Relaxed structures: YScCr2O8

Films of YScCr2O8 with (100) faces were cut to different thicknesses. Each has the bulk's composition, and bare surfaces. The in-plane lattice was held at the bulk's, and all atoms relaxed.

YScCr2O8 (I-4m2), spin-polarized, relaxed in PBEsol:
{"group": "I-4m2", "cell": {"a": 6.936, "c": 6.098}, "sites": [["Cr", "2b", 0, 0, 0.5], ["Cr", "2c", 0, 0.5, 0.25], ["O", "8i", 0, 0.1914, 0.6728], ["O", "8i", 0, 0.3183, 0.0672], ["Sc", "2d", 0, 0.5, 0.75], ["Y", "2a", 0, 0, 0]]}

The (100) surface of YScCr2O8 (I-4m2), 3.5 Å film, spin-polarized, relaxed in r2SCAN:
12
Lattice="6.9526 0 0 0 6.1442 0 0 0 15.6554" pbc="T T F"
O 3.476 1.09 6.546
O 0 0.327 6.604
Cr 3.476 0.055 7.828
Cr 0 1.515 7.828
O 1.271 2.659 7.828
O 5.681 2.659 7.828
Y 3.476 3.027 7.828
Sc 0 4.886 7.828
O 2.189 5.007 7.828
O 4.764 5.007 7.828
O 0 0.327 9.051
O 3.476 1.09 9.109

The (100) surface of YScCr2O8 (I-4m2), 3.5 Å film, spin-polarized, relaxed in PBEsol:
12
Lattice="6.9356 0 0 0 6.0978 0 0 0 15.6554" pbc="T T F"
O 0 0.31 6.604
O 3.468 1.111 6.568
Cr 3.468 0.029 7.828
Cr 0 1.499 7.828
O 1.265 2.654 7.828
O 5.67 2.654 7.828
Y 3.468 2.97 7.828
Sc 0 4.82 7.828
O 2.175 4.985 7.828
O 4.761 4.985 7.828
O 0 0.31 9.051
O 3.468 1.111 9.088

The (100) surface of YScCr2O8 (I-4m2), 6.9 Å film, spin-polarized, relaxed in r2SCAN:
24
Lattice="6.9526 0 0 0 6.1442 0 0 0 19.1232" pbc="T T F"
O 0 0.278 6.484
O 3.476 1.076 6.606
Cr 0 1.514 7.569
O 1.268 2.656 7.583
O 5.685 2.656 7.583
O 2.167 5.043 7.813
O 4.786 5.043 7.813
Cr 3.476 0.042 7.855
Sc 0 4.708 7.903
Y 3.476 3.103 7.978
O 0 0.465 8.969
O 3.476 1.066 9.235
O 0 4.139 9.888
O 3.476 3.537 10.154
Y 0 0.031 11.145
Sc 3.476 1.635 11.22
O 1.31 1.971 11.311
O 5.643 1.971 11.311
Cr 0 3.114 11.268
O 2.208 5.728 11.541
O 4.744 5.728 11.541
Cr 3.476 4.586 11.554
O 0 4.148 12.518
O 3.476 3.35 12.639

The (100) surface of YScCr2O8 (I-4m2), 6.9 Å film, spin-polarized, relaxed in PBEsol:
24
Lattice="6.9356 0 0 0 6.0978 0 0 0 19.1232" pbc="T T F"
O 0 0.27 6.501
O 3.468 1.111 6.637
Cr 0 1.489 7.614
O 1.252 2.671 7.589
O 5.684 2.671 7.589
Cr 3.468 0.015 7.848
O 2.154 5.015 7.825
O 4.782 5.015 7.825
Sc 0 4.605 7.907
Y 3.468 3.048 7.97
O 0 0.461 8.996
O 3.468 1.071 9.215
O 0 4.119 9.908
O 3.468 3.51 10.127
Sc 3.468 1.556 11.217
Y 0 6.096 11.153
O 1.314 1.966 11.298
O 5.622 1.966 11.298
Cr 0 3.064 11.276
Cr 3.468 4.537 11.509
O 2.216 5.72 11.534
O 4.719 5.72 11.534
O 0 4.16 12.486
O 3.468 3.319 12.622

The (100) surface of YScCr2O8 (I-4m2), 10.4 Å film, spin-polarized, relaxed in r2SCAN:
36
Lattice="6.9526 0 0 0 6.1442 0 0 0 22.5911" pbc="T T F"
O 0 0.581 6.3
O 3.476 1.095 6.571
Cr 0 1.47 7.622
O 1.233 2.746 7.664
O 5.719 2.746 7.664
O 2.169 5.092 7.74
O 4.783 5.092 7.74
Cr 3.476 0.017 7.788
Y 3.476 3.064 7.892
Sc 0 4.467 8.037
O 0 0.444 8.962
O 3.476 0.998 9.147
O 3.476 3.415 10.045
O 0 4.183 9.981
Y 0 0.003 11.296
Sc 3.476 1.583 11.296
O 1.349 1.942 11.296
O 5.603 1.942 11.296
Cr 0 3.011 11.296
Cr 3.476 4.614 11.296
O 2.19 5.66 11.296
O 4.763 5.66 11.296
O 3.476 3.415 12.546
O 0 4.183 12.61
O 3.476 0.998 13.444
O 0 0.444 13.629
Sc 0 4.467 14.554
Y 3.476 3.064 14.699
Cr 3.476 0.017 14.803
O 1.233 2.746 14.927
O 5.719 2.746 14.927
O 2.169 5.092 14.851
O 4.783 5.092 14.851
Cr 0 1.47 14.969
O 3.476 1.095 16.02
O 0 0.581 16.291

The (100) surface of YScCr2O8 (I-4m2), 10.4 Å film, spin-polarized, relaxed in PBEsol:
36
Lattice="6.9356 0 0 0 6.0978 0 0 0 22.5911" pbc="T T F"
O 0 0.305 6.521
O 3.468 1.092 6.597
O 1.241 2.675 7.624
O 5.695 2.675 7.624
Cr 0 1.477 7.661
Cr 3.468 0.004 7.817
O 2.153 5.014 7.794
O 4.783 5.014 7.794
Y 3.468 3.025 7.91
Sc 0 4.57 7.984
O 0 0.502 9.042
O 3.468 1.027 9.168
O 3.468 3.417 10.043
O 0 4.166 9.964
Y 0 0.038 11.296
Sc 3.468 1.541 11.296
O 1.333 1.996 11.296
O 5.603 1.996 11.296
Cr 0 3.05 11.296
Cr 3.468 4.588 11.296
O 2.199 5.69 11.296
O 4.737 5.69 11.296
O 3.468 3.417 12.548
O 0 4.166 12.627
O 3.468 1.027 13.423
O 0 0.502 13.549
Sc 0 4.57 14.607
Y 3.468 3.025 14.681
Cr 3.468 0.004 14.774
O 2.153 5.014 14.797
O 4.783 5.014 14.797
Cr 0 1.477 14.93
O 1.241 2.675 14.967
O 5.695 2.675 14.967
O 3.468 1.092 15.994
O 0 0.305 16.07
